Crystal record: ZrScPd16 (C2/m)

ZrScPd16 was derived from HfNi8 (I4/mmm) by replacing Ni by Pd, then replacing Hf by Sc, then replacing 50% of the Sc by Zr in an ordered pattern.

Our DFT code relaxed the cell in r2SCAN, with our DFT code's soft PAW datasets, plane waves to 500 eV, Gaussian smearing of 0.1 eV. That geometry also served for the hybrid HSE06 (our DFT code). A copy was also relaxed with PBEsol (our DFT code) and the machine-learned potential PET-MAD-S 1.6.

Computing times, on virtual CPUs of a shared Intel Xeon server
Method | k-points | One run
r2SCAN (our DFT code) | 6×6×5 | 4 min on 2 CPUs
r2SCAN (VASP) | 6×6×5 | not given
PBEsol (our DFT code) | 6×6×5 | 2.8 min on 2 CPUs
HSE06 (our DFT code) | 6×6×5 | 2.9 min on 16 CPUs
HSE12s (our DFT code) | 6×6×5 | 3 min on 16 CPUs
PET-MAD-S 1.6 | n/a | under 1 s on 1 CPU
One run is the wall time to compute the 18-atom cell from scratch, at fixed geometry with those k-points, plus any analysis of its bands, orbitals and charges, which differs between methods.

HSE06 tends to make a metal's bands too wide and its moments too large, so a GGA is often nearer to measurement. The density of states is a broadened average over interpolated bands, and can be 20% or more from the value at the Fermi level itself.

Property | r2SCAN | HSE06 | PBEsol | PET-MAD-S 1.6
Formation energy (eV/atom) | −0.440 | n/a | −0.422 | −0.443
Volume per atom (Å³) | 15.33 | n/a | 14.96 | 15.43
Bulk modulus (GPa) | n/a | n/a | n/a | 156
Density of states within 0.4 eV of E_F (states/eV per atom) | 0.88 | 0.65 | 0.95 | n/a

It has no band gap in r2SCAN, and the states at the Fermi level are mainly Pd d. It has none in HSE06 or HSE12s either. The tight-binding model GFN1-xTB has no result, as it failed a test of convergence.

At 0 K, PET-MAD-S 1.6 finds no imaginary vibration in a supercell of 72 atoms.

data_ZrScPd16
_symmetry_space_group_name_H-M 'C2/m'
_symmetry_Int_Tables_number 12
_cell_length_a 9.251
_cell_length_b 8.37
_cell_length_c 7.88
_cell_angle_alpha 90
_cell_angle_beta 115.21
_cell_angle_gamma 90
loop_
_atom_site_label
_atom_site_fract_x
_atom_site_fract_y
_atom_site_fract_z
Pd1 0.3332 0.3334 0.1668
Pd2 0.1666 0.1668 0.3334
Pd3 0.3325 0 0.1666
Pd4 0.3325 0 0.666
Pd5 0 0.3325 0
Pd6 0 0.3325 0.5
Zr1 0 0 0
Sc1 0 0 0.5